Relaxed structures: Ni3Sn2Bi2

In Ni3Sn2Bi2, every Bi atom was replaced by In or Sb. Each began in the structure of Ni3Sn2Bi2, and the atoms and the lattice relaxed within its symmetry.

Ni3Sn2Bi2 (C2/m), relaxed in optB88-vdW (SIESTA):
{"group": "C2/m", "cell": {"a": 12.705, "b": 4.161, "c": 5.617, "beta": 107.37}, "sites": [["Bi", "4i", 0.1666, 0, 0.8036], ["Ni", "2a", 0, 0, 0], ["Ni", "4i", 0.2163, 0, 0.335], ["Sn", "4i", 0.0755, 0.5, 0.3053]]}

Ni3Sn2In2 (C2/m), relaxed in r2SCAN (VASP):
{"group": "C2/m", "cell": {"a": 12.233, "b": 4.088, "c": 5.232, "beta": 107.88}, "sites": [["In", "4i", 0.1724, 0, 0.81], ["Ni", "2a", 0, 0, 0], ["Ni", "4i", 0.2092, 0, 0.337], ["Sn", "4i", 0.0757, 0.5, 0.3161]]}

Ni3Sn2In2 (C2/m), relaxed in PBEsol (VASP):
{"group": "C2/m", "cell": {"a": 12.143, "b": 4.06, "c": 5.214, "beta": 107.94}, "sites": [["In", "4i", 0.1714, 0, 0.8094], ["Ni", "2a", 0, 0, 0], ["Ni", "4i", 0.21, 0, 0.3378], ["Sn", "4i", 0.0752, 0.5, 0.3145]]}

Ni3Sn2In2 (C2/m), relaxed in optB88-vdW (SIESTA):
{"group": "C2/m", "cell": {"a": 12.368, "b": 4.142, "c": 5.321, "beta": 107.56}, "sites": [["In", "4i", 0.1723, 0, 0.8128], ["Ni", "2a", 0, 0, 0], ["Ni", "4i", 0.2094, 0, 0.3402], ["Sn", "4i", 0.0741, 0.5, 0.3155]]}

Ni3Sn2Sb2 (C2/m), relaxed in r2SCAN (VASP):
{"group": "C2/m", "cell": {"a": 12.212, "b": 4.056, "c": 5.236, "beta": 102.13}, "sites": [["Ni", "2a", 0, 0, 0], ["Ni", "4i", 0.2202, 0, 0.328], ["Sb", "4i", 0.1723, 0, 0.8086], ["Sn", "4i", 0.0706, 0.5, 0.3068]]}

Ni3Sn2Sb2 (C2/m), relaxed in PBEsol (VASP):
{"group": "C2/m", "cell": {"a": 12.122, "b": 4.038, "c": 5.217, "beta": 102.81}, "sites": [["Ni", "2a", 0, 0, 0], ["Ni", "4i", 0.22, 0, 0.3291], ["Sb", "4i", 0.1713, 0, 0.8073], ["Sn", "4i", 0.0709, 0.5, 0.307]]}

Ni3Sn2Sb2 (C2/m), relaxed in optB88-vdW (SIESTA):
{"group": "C2/m", "cell": {"a": 12.43, "b": 4.099, "c": 5.359, "beta": 102.46}, "sites": [["Ni", "2a", 0, 0, 0], ["Ni", "4i", 0.2206, 0, 0.3302], ["Sb", "4i", 0.1712, 0, 0.8082], ["Sn", "4i", 0.0711, 0.5, 0.3072]]}

Ni3Sn2Sb2 (C2/m), held on the lattice of Ni3Sn2Bi2, relaxed in r2SCAN (VASP):
{"group": "C2/m", "cell": {"a": 12.49, "b": 4.104, "c": 5.473, "beta": 105.41}, "sites": [["Ni", "2a", 0, 0, 0], ["Ni", "4i", 0.2244, 0, 0.321], ["Sb", "4i", 0.1715, 0, 0.8151], ["Sn", "4i", 0.0741, 0.5, 0.3124]]}

Ni3Sn2Sb2 (C2/m), held on the lattice of Ni3Sn2Bi2, relaxed in PBEsol (VASP):
{"group": "C2/m", "cell": {"a": 12.406, "b": 4.085, "c": 5.451, "beta": 106.45}, "sites": [["Ni", "2a", 0, 0, 0], ["Ni", "4i", 0.2233, 0, 0.3218], ["Sb", "4i", 0.17, 0, 0.8121], ["Sn", "4i", 0.0745, 0.5, 0.3113]]}

Ni3Sn2Sb2 (C2/m), held on the lattice of Ni3Sn2Bi2, relaxed in optB88-vdW (SIESTA):
{"group": "C2/m", "cell": {"a": 12.704, "b": 4.161, "c": 5.616, "beta": 107.37}, "sites": [["Ni", "2a", 0, 0, 0], ["Ni", "4i", 0.2252, 0, 0.3192], ["Sb", "4i", 0.1682, 0, 0.815], ["Sn", "4i", 0.0768, 0.5, 0.311]]}
